Relaxed structures: Ga2AlAs2Sb

In Ga2AlAs2Sb, every As atom was replaced by N or P. Each began in the structure of Ga2AlAs2Sb, and the atoms and the lattice relaxed within its symmetry.

Ga2AlN2Sb (P3m1), unstable to distortion according to a learned potential, relaxed in r2SCAN (VASP):
{"group": "P3m1", "cell": {"a": 3.138, "c": 11.53}, "sites": [["Al", "1a", 0, 0, 0.7472], ["Ga", "1b", "1/3", "2/3", 0.97], ["Ga", "1c", "2/3", "1/3", 0.2006], ["N", "1b", "1/3", "2/3", 0.7978], ["N", "1c", "2/3", "1/3", 0.026], ["Sb", "1a", 0, 0, 0.5084]]}

Ga2AlN2Sb (P3m1), unstable to distortion according to a learned potential, relaxed in PBEsol (VASP):
{"group": "P3m1", "cell": {"a": 3.133, "c": 11.07}, "sites": [["Al", "1a", 0, 0, 0.7421], ["Ga", "1b", "1/3", "2/3", 0.9744], ["Ga", "1c", "2/3", "1/3", 0.2145], ["N", "1b", "1/3", "2/3", 0.7951], ["N", "1c", "2/3", "1/3", 0.0318], ["Sb", "1a", 0, 0, 0.4921]]}

Ga2AlN2Sb (P3m1), unstable to distortion according to a learned potential, relaxed in TPSS (VASP):
{"group": "P3m1", "cell": {"a": 3.152, "c": 11.157}, "sites": [["Al", "1a", 0, 0, 0.7425], ["Ga", "1b", "1/3", "2/3", 0.9739], ["Ga", "1c", "2/3", "1/3", 0.2141], ["N", "1b", "1/3", "2/3", 0.7943], ["N", "1c", "2/3", "1/3", 0.0313], ["Sb", "1a", 0, 0, 0.4939]]}

Ga2AlN2Sb (P3m1), unstable to distortion according to a learned potential, relaxed in LDA (CP2K):
{"group": "P3m1", "cell": {"a": 3.116, "c": 11.028}, "sites": [["Al", "1a", 0, 0, 0.7421], ["Ga", "1b", "1/3", "2/3", 0.9736], ["Ga", "1c", "2/3", "1/3", 0.214], ["N", "1b", "1/3", "2/3", 0.7944], ["N", "1c", "2/3", "1/3", 0.0315], ["Sb", "1a", 0, 0, 0.4943]]}

Ga2AlP2Sb (P3m1), relaxed in r2SCAN (VASP):
{"group": "P3m1", "cell": {"a": 4.017, "c": 9.893}, "sites": [["Al", "1a", 0, 0, 0.6872], ["Ga", "1b", "1/3", "2/3", 0.0001], ["Ga", "1c", "2/3", "1/3", 0.3114], ["P", "1b", "1/3", "2/3", 0.7593], ["P", "1c", "2/3", "1/3", 0.074], ["Sb", "1a", 0, 0, 0.4179]]}

Ga2AlP2Sb (P3m1), relaxed in TPSS (VASP):
{"group": "P3m1", "cell": {"a": 4.033, "c": 9.939}, "sites": [["Al", "1a", 0, 0, 0.6875], ["Ga", "1b", "1/3", "2/3", 0.0002], ["Ga", "1c", "2/3", "1/3", 0.3111], ["P", "1b", "1/3", "2/3", 0.7591], ["P", "1c", "2/3", "1/3", 0.0738], ["Sb", "1a", 0, 0, 0.4184]]}

Ga2AlP2Sb (P3m1), relaxed in LDA (CP2K):
{"group": "P3m1", "cell": {"a": 3.981, "c": 9.785}, "sites": [["Al", "1a", 0, 0, 0.6872], ["Ga", "1b", "1/3", "2/3", 0.0009], ["Ga", "1c", "2/3", "1/3", 0.311], ["P", "1b", "1/3", "2/3", 0.7593], ["P", "1c", "2/3", "1/3", 0.0734], ["Sb", "1a", 0, 0, 0.4181]]}

Ga2AlP2Sb (P3m1), held on the lattice of Ga2AlAs2Sb, relaxed in r2SCAN (VASP):
{"group": "P3m1", "cell": {"a": 4.123, "c": 10.117}, "sites": [["Al", "1a", 0, 0, 0.687], ["Ga", "1b", "1/3", "2/3", 0.0003], ["Ga", "1c", "2/3", "1/3", 0.3119], ["P", "1b", "1/3", "2/3", 0.7598], ["P", "1c", "2/3", "1/3", 0.0748], ["Sb", "1a", 0, 0, 0.4162]]}

Ga2AlP2Sb (P3m1), held on the lattice of Ga2AlAs2Sb, relaxed in PBEsol (VASP):
{"group": "P3m1", "cell": {"a": 4.119, "c": 10.107}, "sites": [["Al", "1a", 0, 0, 0.6876], ["Ga", "1b", "1/3", "2/3", 0.0009], ["Ga", "1c", "2/3", "1/3", 0.3108], ["P", "1b", "1/3", "2/3", 0.7602], ["P", "1c", "2/3", "1/3", 0.0741], ["Sb", "1a", 0, 0, 0.4164]]}

Ga2AlP2Sb (P3m1), held on the lattice of Ga2AlAs2Sb, relaxed in TPSS (VASP):
{"group": "P3m1", "cell": {"a": 4.147, "c": 10.18}, "sites": [["Al", "1a", 0, 0, 0.687], ["Ga", "1b", "1/3", "2/3", 0.0004], ["Ga", "1c", "2/3", "1/3", 0.3119], ["P", "1b", "1/3", "2/3", 0.7593], ["P", "1c", "2/3", "1/3", 0.0748], ["Sb", "1a", 0, 0, 0.4166]]}

Ga2AlP2Sb (P3m1), held on the lattice of Ga2AlAs2Sb, relaxed in LDA (CP2K):
{"group": "P3m1", "cell": {"a": 4.086, "c": 10.013}, "sites": [["Al", "1a", 0, 0, 0.6868], ["Ga", "1b", "1/3", "2/3", 0.001], ["Ga", "1c", "2/3", "1/3", 0.3116], ["P", "1b", "1/3", "2/3", 0.7598], ["P", "1c", "2/3", "1/3", 0.0744], ["Sb", "1a", 0, 0, 0.4163]]}
